Relaxed structures: SrCeI4

Films of SrCeI4 with (100) faces were cut to different thicknesses. Each has the bulk's composition, and bare surfaces. The in-plane lattice was held at the bulk's, and all atoms relaxed.

SrCeI4 (C2/c), spin-polarized, relaxed in PBEsol (VASP):
{"group": "C2/c", "cell": {"a": 10.065, "b": 14.582, "c": 7.355, "beta": 124.38}, "sites": [["Ce", "4e", 0, 0.4991, 0.25], ["I", "8f", 0.1196, 0.3227, 0.0868], ["I", "8f", 0.1962, 0.0623, 0.2668], ["Sr", "4e", 0, 0.1342, 0.75]]}

SrCeI4 (C2/c), spin-polarized, relaxed in r2SCAN (our DFT code) (doubtful):
{"group": "C2/c", "cell": {"a": 10.384, "b": 15.0, "c": 7.597, "beta": 124.92}, "sites": [["Ce", "4e", 0, 0.498, 0.25], ["I", "8f", 0.1233, 0.3221, 0.0871], ["I", "8f", 0.1936, 0.0612, 0.2598], ["Sr", "4e", 0, 0.1353, 0.75]]}

The (100) surface of SrCeI4 (C2/c), 4.2 Å film, spin-polarized, relaxed in PBEsol (VASP):
12
Lattice="14.5819 0 0 0 7.3545 0 0 0 16.2651" pbc="T T F"
I 5.948 3.505 6.303
I 8.634 7.182 6.303
I 1.663 2.41 6.368
I 12.919 6.087 6.368
Sr 6.359 1.002 8.133
Ce 14.148 1.002 8.133
Ce 0.434 4.68 8.133
Sr 8.222 4.68 8.133
I 12.919 3.272 9.897
I 1.663 6.949 9.897
I 8.634 2.177 9.962
I 5.948 5.854 9.962

The (100) surface of SrCeI4 (C2/c), 4.2 Å film, spin-polarized, relaxed in r2SCAN (our DFT code):
12
Lattice="15.0052 0 0 0 7.598 0 0 0 16.2651" pbc="T T F"
I 6.142 3.541 6.283
I 8.863 7.34 6.283
I 1.772 2.715 6.354
I 13.233 6.514 6.354
Sr 6.635 1.036 8.133
Ce 14.795 1.036 8.133
Ce 0.21 4.835 8.133
Sr 8.371 4.835 8.133
I 13.233 3.155 9.911
I 1.772 6.954 9.911
I 8.863 2.329 9.982
I 6.142 6.128 9.982

The (100) surface of SrCeI4 (C2/c), 8.3 Å film, spin-polarized, relaxed in PBEsol (VASP):
24
Lattice="14.5819 0 0 0 7.3545 0 0 0 20.4298" pbc="T T F"
I 1.392 3.519 5.509
I 13.19 7.196 5.509
I 6.2 2.985 7.064
I 8.382 6.662 7.064
Ce 14.574 1.694 7.581
Ce 0.008 5.371 7.581
I 12.048 3.558 8.47
I 2.534 7.235 8.47
Sr 5.91 0.388 8.752
Sr 8.672 4.066 8.752
I 1.293 3.536 9.896
I 13.289 7.214 9.896
I 8.584 1.309 10.534
I 5.998 4.986 10.534
Sr 1.381 0.78 11.678
Sr 13.201 4.457 11.678
I 4.757 1.288 11.96
I 9.825 4.965 11.96
Ce 7.283 3.152 12.849
Ce 7.299 6.829 12.849
I 13.491 1.861 13.366
I 1.091 5.538 13.366
I 8.683 1.327 14.921
I 5.899 5.004 14.921
